Cubic MgBe3Po4 from first principles

This crystal was modelled from BePo (F-43m) by replacing 25% of the Be by Mg in an ordered pattern.

Method
The geometry is from HSE06 (our DFT code, 600 eV cutoff) under symmetry constraints. Single-point runs followed with the hybrid DD-r2SCANH (VASP). Values from r2SCAN (our DFT code) and the machine-learned potential PET-MAD-S 1.6 follow a separate relaxation.

Computing times, on virtual CPUs of a shared AMD EPYC server
Method | k-points | One run
HSE06 (our DFT code) | 5×5×5 | 60 s on 8 CPUs
r2SCAN (our DFT code) | 5×5×5 | 37 s on 1 CPU
DD-r2SCANH (VASP) | 3×3×3 | not given
PET-MAD-S 1.6 | n/a | under 1 s on 1 CPU
One run is the wall time to compute the 8-atom cell from scratch, at fixed geometry with those k-points, plus any analysis of its bands, orbitals and charges, which differs between methods. One run of DD-r2SCANH (VASP) leaves out the run for its permittivity.

Spin-orbit coupling splits the 6p bands of Po by 2 eV or more, so the gaps, masses and densities of states of a method without it are rough. DD-r2SCANH is a dielectric-dependent global hybrid on r2SCAN, whose share of exact exchange is 1/ε∞. By the cell's electronic permittivity in r2SCAN, 1/ε∞ is 12.7%.

Structure
{"space_group": "P-43m (No. 215)", "abc_angstrom": [6.055, 6.055, 6.055], "angles": [90, 90, 90], "sites": [["Mg", "1a", 0, 0, 0], ["Be", "3c", 0, 0.5, 0.5], ["Po", "4e", 0.2654, 0.2654, 0.2654]]}

Mg has 4 Po at 2.78 Å; Be has 4 Po at 2.57 Å.

Properties
Property | HSE06 | r2SCAN | PET-MAD-S 1.6 | DD-r2SCANH
Band gap (eV) | 2.01 | 1.74 | n/a | 2.35
Formation energy (eV/atom) | −0.268 | −0.233 | −0.232 | n/a
Volume per atom (Å³) | 27.75 | 28.11 | 27.86 | n/a
Bulk modulus (GPa) | 46 | 45 | 42 | n/a
Harmonic-mean electron mass (m_e) | n/a | 0.109 | n/a | n/a
Harmonic-mean hole mass (m_e) | n/a | 0.22 | n/a | n/a
Shear modulus (GPa) | 24 | 23 | 22 | n/a
Debye temperature from elasticity (K) | 208 | 206 | 200 | n/a

In HSE06 the gap is direct in this ordered cell. PBEsol in our DFT code disagrees on the formation energy, giving −0.092 eV/atom.

Stability
At 0 K, PBEsol in our DFT code finds no imaginary vibration at the zone centre. Its HSE06 energy of mixing from BePo and MgPo in the F-43m structure is +62 meV/atom.